Relaxed structures: La2MnPd3Sb4

In La2MnPd3Sb4, one Sb atom in 12 (site 2 of 3) was replaced by In or Pb. All runs used one cell of 30 atoms, in which the atoms and the lattice relaxed.

La2MnPd3Sb4 (C222), spin-polarized, not the ground state, relaxed in PBEsol:
{"group": "C222", "cell": {"a": 6.443, "b": 6.459, "c": 10.724}, "sites": [["La", "4k", 0.25, 0.25, 0.7518], ["Mn", "2a", 0, 0, 0], ["Pd", "2b", 0, 0.5, 0], ["Pd", "4k", 0.25, 0.25, 0.3706], ["Sb", "2c", 0, 0.5, 0.5], ["Sb", "2d", 0, 0, 0.5], ["Sb", "4k", 0.25, 0.25, 0.1296]]}

La2MnPd3Sb4 (C222), spin-polarized, not the ground state, relaxed in r2SCAN:
{"group": "C222", "cell": {"a": 6.467, "b": 6.483, "c": 11.098}, "sites": [["La", "4k", 0.25, 0.25, 0.7484], ["Mn", "2a", 0, 0, 0], ["Pd", "2b", 0, 0.5, 0], ["Pd", "4k", 0.25, 0.25, 0.37], ["Sb", "2c", 0, 0.5, 0.5], ["Sb", "2d", 0, 0, 0.5], ["Sb", "4k", 0.25, 0.25, 0.1347]]}

In substituting for Sb (site 2 of 3) in La2MnPd3Sb4 (C222), 1 in 12, spin-polarized, not the ground state, relaxed in PBEsol:
{"group": "C222", "cell": {"a": 6.377, "b": 19.113, "c": 10.927}, "sites": [["In", "2d", 0, 0, 0.5], ["La", "4k", 0.25, 0.25, 0.7503], ["La", "8l", 0.2499, 0.0832, 0.245], ["Mn", "2a", 0, 0, 0], ["Mn", "4g", 0, 0.3326, 0], ["Pd", "2b", 0, 0.5, 0], ["Pd", "4g", 0, 0.1681, 0], ["Pd", "4k", 0.25, 0.25, 0.3702], ["Pd", "8l", 0.2461, 0.4171, 0.6339], ["Sb", "2c", 0, 0.5, 0.5], ["Sb", "4h", 0, 0.1632, 0.5], ["Sb", "4h", 0, 0.3339, 0.5], ["Sb", "4k", 0.25, 0.25, 0.1329], ["Sb", "8l", 0.2487, 0.0835, 0.8703]]}

In substituting for Sb (site 2 of 3) in La2MnPd3Sb4 (C222), 1 in 12, spin-polarized, not the ground state, relaxed in r2SCAN:
{"group": "C222", "cell": {"a": 6.391, "b": 19.178, "c": 11.319}, "sites": [["In", "2d", 0, 0, 0.5], ["La", "4k", 0.25, 0.25, 0.7465], ["La", "8l", 0.2495, 0.0829, 0.2484], ["Mn", "2a", 0, 0, 0], ["Mn", "4g", 0, 0.3318, 0], ["Pd", "2b", 0, 0.5, 0], ["Pd", "4g", 0, 0.1685, 0], ["Pd", "4k", 0.25, 0.25, 0.3698], ["Pd", "8l", 0.2458, 0.4176, 0.6352], ["Sb", "2c", 0, 0.5, 0.5], ["Sb", "4h", 0, 0.1622, 0.5], ["Sb", "4h", 0, 0.3343, 0.5], ["Sb", "4k", 0.25, 0.25, 0.1383], ["Sb", "8l", 0.2495, 0.0839, 0.8658]]}

Pb substituting for Sb (site 2 of 3) in La2MnPd3Sb4 (C222), 1 in 12, spin-polarized, not the ground state, relaxed in PBEsol:
{"group": "C222", "cell": {"a": 6.42, "b": 19.194, "c": 10.9}, "sites": [["La", "4k", 0.25, 0.25, 0.7528], ["La", "8l", 0.249, 0.4165, 0.2449], ["Mn", "2a", 0, 0, 0], ["Mn", "4g", 0, 0.3326, 0], ["Pb", "2d", 0, 0, 0.5], ["Pd", "2b", 0, 0.5, 0], ["Pd", "4g", 0, 0.1679, 0], ["Pd", "4k", 0.25, 0.25, 0.3697], ["Pd", "8l", 0.2407, 0.4144, 0.6352], ["Sb", "2c", 0, 0.5, 0.5], ["Sb", "4h", 0, 0.1653, 0.5], ["Sb", "4h", 0, 0.3325, 0.5], ["Sb", "4k", 0.25, 0.25, 0.1319], ["Sb", "8l", 0.249, 0.0835, 0.8714]]}

Pb substituting for Sb (site 2 of 3) in La2MnPd3Sb4 (C222), 1 in 12, spin-polarized, not the ground state, relaxed in r2SCAN:
{"group": "C222", "cell": {"a": 6.431, "b": 19.235, "c": 11.314}, "sites": [["La", "4k", 0.25, 0.25, 0.7498], ["La", "8l", 0.2495, 0.4168, 0.2486], ["Mn", "2a", 0, 0, 0], ["Mn", "4g", 0, 0.3323, 0], ["Pb", "2d", 0, 0, 0.5], ["Pd", "2b", 0, 0.5, 0], ["Pd", "4g", 0, 0.1679, 0], ["Pd", "4k", 0.25, 0.25, 0.3686], ["Pd", "8l", 0.2393, 0.414, 0.637], ["Sb", "2c", 0, 0.5, 0.5], ["Sb", "4h", 0, 0.1652, 0.5], ["Sb", "4h", 0, 0.3325, 0.5], ["Sb", "4k", 0.25, 0.25, 0.1369], ["Sb", "8l", 0.2495, 0.0836, 0.8666]]}
